Computed properties of Ag3Ga5 (Amm2)

This crystal was derived from Ag3Al5 (Amm2; itself made from Al by substitution) by replacing Al by Ga.

How was it computed?
GPAW relaxed the cell in PBEsol, with GPAW's PBE PAW data sets, plane waves to 550 eV, Gaussian smearing of 0.1 eV. A copy was also relaxed with the machine-learned potential PET-OMat-S.

Computing times, on virtual CPUs of a shared server
Method | k-points | Work | Runs | Total CPU time
PBEsol (GPAW) | 13×6×6 | 6 cells of 8 atoms, relaxed | 50 | 5.8 h
This crystal was computed as one of a series. A total includes any relaxation, mostly from another method's geometry, and further runs for band edges, spin states, other properties or references, whose cells and meshes can differ.

In a related crystal, the density of states at E_F still moved on a denser k-mesh. The density of states is a broadened average over interpolated bands, and can be 20% or more from the value at the Fermi level itself.

What does the calculation predict?
Method | Formation energy (eV/atom) | Volume per atom (Å³) | Bulk modulus (GPa) | Density of states at E_F (states/eV per atom)
PBEsol | −0.030 | 16.92 | n/a | 0.30
PET-OMat-S | −0.004 | 18.09 | 56 | n/a

It has no band gap in PBEsol.

What is known of its stability?
At 0 K, PET-OMat-S finds no imaginary vibration in a supercell of 16 atoms.

Where are the atoms?
Orthorhombic, Amm2 (No. 38), with a = 3.164 Å, b = 7.920 Å, c = 10.804 Å
Ga 4e (1/2, 0.244, 0.1215), 2a (0, 0, 0.7527), 2a (0, 0, 0.5029), 2a (0, 0, 0.2553)
Ag 2a (0, 0, 0.0052), 4e (1/2, 0.254, 0.3705)